Crystal record: CoPt3 (I4/mmm)

The starting structure is a calculated one from the Open Quantum Materials Database.

Method
Structure relaxed by PBEsol in the program VASP. Also run on that structure: the hybrid HSE06 (our DFT code). Relaxed separately: the machine-learned potential PET-OMat-S.

Computing times, on virtual CPUs of a shared AMD EPYC server
Method | k-points | One run
PBEsol (VASP) | 13×13×13 | not given
MS-PBEl (VASP) | 13×13×13 | not given
r2SCAN (our DFT code) | 13×13×13 | 75 s on 1 CPU
HSE06 (our DFT code) | 11×11×11 | 34 s on 16 CPUs
HISS (our DFT code) | 11×11×11 | 50 s on 16 CPUs
RPA@PBEsol (VASP) | n/a | not given
PET-OMat-S | n/a | under 1 s on 1 CPU
PBEsol+DMFT (w2dynamics) | 16×16×16 | not given
One run is the wall time to compute the 4-atom cell from scratch, at fixed geometry with those k-points, plus any analysis of its bands, orbitals and charges, which differs between methods. The RPA's time for a cell covers about twenty starts of its program, on the primitive cell and several k-meshes, which count as one run. DMFT's k-points and times are for primitive cells, which can have fewer atoms, and one run covers its bands and all the iterations of its loop.

The anisotropy is the energy with the spins across an axis, as a mean over such directions, less that with them along it. Here that axis is the crystal's main axis of symmetry. It is the spin-orbit part alone, with no dipolar or shape energy, for a perfectly ordered crystal at 0 K, from the magnetic force theorem on a finer k-mesh than the one listed (in the first method, 23×23×23). In tests on 17 metals, PBEsol gave the measured sign for 16, but came within a factor of two for only 10. HSE06 tends to make a metal's bands too wide and its moments too large, so a GGA is often nearer to measurement. Bulk CoPt3 was computed with parallel spins. At its relaxed geometry under PBEsol, the lower of two antiparallel starts ends about 110 meV per magnetic atom higher, and no other order was tried. A review of the runs doubts the magnetocrystalline anisotropy (positive for an easy axis) from r2SCAN (our DFT code), as the result may have an error that comes from the set-up or the analysis.

Structure
The crystal is tetragonal (I4/mmm). Its primitive cell in fractional coordinates:
a, b, c = 4.702, 4.702, 4.702 Å; α, β, γ = 132.05°, 132.05°, 70.15°
Co 0 0 0
Pt 0.5 0.5 0
Pt 0.75 0.25 0.5
Pt 0.25 0.75 0.5

Properties
Property | Method and value
Formation energy (eV/atom) | PBEsol gives −0.040, PET-OMat-S gives −0.052
Spin moment per atom (μB) | PBEsol gives 0.66, HSE06 gives 0.84
Volume per atom (Å³) | PBEsol gives 14.05, PET-OMat-S gives 14.64
Magnetocrystalline anisotropy (positive for an easy axis), in meV/atom | PBEsol gives 0.738

It has no band gap in PBEsol, and the states at the Fermi level are mainly Pt d and Co d. It has none in HSE06 or HISS either. r2SCAN in our DFT code disagrees on the magnetocrystalline anisotropy (positive for an easy axis), giving 0.089 meV/atom. Dynamical mean-field theory (PBEsol+DMFT in w2dynamics; U = 7.3 eV and J = 0.88 eV on Co d) describes the paramagnet at 600 K. Such results depend on U and J. The paramagnet is a metal whose quasiparticles are damped, so its mass enhancement is rough. It has a mass enhancement of 2.5 and unscreened d moments of up to 1.5 μB.

Stability
At 0 K, PBEsol finds no imaginary vibration at the zone centre. The RPA's numerical error is about 5 meV per atom in a crystal with a clear gap and 15 in one without (40 in a magnetic metal), or at times three times that, so it doesn't resolve smaller differences. Its formation energies count from magnetic elements whose own energies can be 0.1 to 0.2 eV per atom off. In RPA@PBEsol (VASP), at the PBEsol geometry and so with some strain energy, this crystal's formation energy from the elements is −0.098 eV/atom.